Crystal record: InGa4AlP6 (Pmm2)

The starting structure is that of GaP (F-43m), with 1/6 of the Ga replaced by Al and 1/6 of the Ga replaced by In in one ordered arrangement.

Structure relaxed by HSE06 in the program VASP. Relaxed separately: r2SCAN (VASP) and the machine-learned potential PET-MAD-S 1.6.

Computing times, on virtual CPUs of a shared Intel Xeon server
Method | k-points | One run
HSE06 (VASP) | 4×4×1 | not given
r2SCAN (VASP) | 7×7×2 | not given
rSCAN (GPAW) | 7×7×2 | 7.6 min on 4 CPUs
MGGAC (VASP) | 7×7×2 | not given
B3PW91 (VASP) | 4×4×1 | not given
PET-MAD-S 1.6 | n/a | under 1 s on 1 CPU
One run is the wall time to compute the 12-atom cell from scratch, at fixed geometry with those k-points, plus any analysis of its bands, orbitals and charges, which differs between methods. Semilocal runs correct the energies, forces and stresses of HSE06 (VASP) for a coarse k-mesh, and a single run's time leaves them out.

The formation energy's elemental references include orthorhombic P. The HSE06 k-mesh is coarse, which can put its gap about 0.05 eV off.

Property | HSE06 | r2SCAN | PET-MAD-S 1.6
Band gap (eV) | 2.24 | 1.78 | n/a
Formation energy (eV/atom) | −0.502 | −0.520 | −0.520
Volume per atom (Å³) | 21.19 | 21.12 | 21.12
Bulk modulus (GPa) | n/a | n/a | 76
Harmonic-mean hole mass (m_e) | 0.27 | 0.26 | n/a

In HSE06 the gap is nearly direct; the valence edge is mainly P p; the conduction edge is mainly Ga p and P s. The tight-binding model GFN1-xTB disagrees on the volume per atom, giving 22.69 Å³.

At 0 K, PET-MAD-S 1.6 finds no imaginary vibration in a supercell of 48 atoms.

data_InGa4AlP6
_symmetry_space_group_name_H-M 'Pmm2'
_symmetry_Int_Tables_number 25
_cell_length_a 3.907
_cell_length_b 3.909
_cell_length_c 16.649
_cell_angle_alpha 90
_cell_angle_beta 90
_cell_angle_gamma 90
loop_
_atom_site_label
_atom_site_fract_x
_atom_site_fract_y
_atom_site_fract_z
Al1 0 0 0.3248
P1 0 0.5 0.7565
P2 0.5 0 0.5949
P3 0 0.5 0.4048
P4 0.5 0 0.2437
P5 0 0.5 0.0811
P6 0.5 0 0.9188
Ga1 0 0 0
Ga2 0.5 0.5 0.8377
Ga3 0 0 0.6753
Ga4 0.5 0.5 0.1623
In1 0.5 0.5 0.5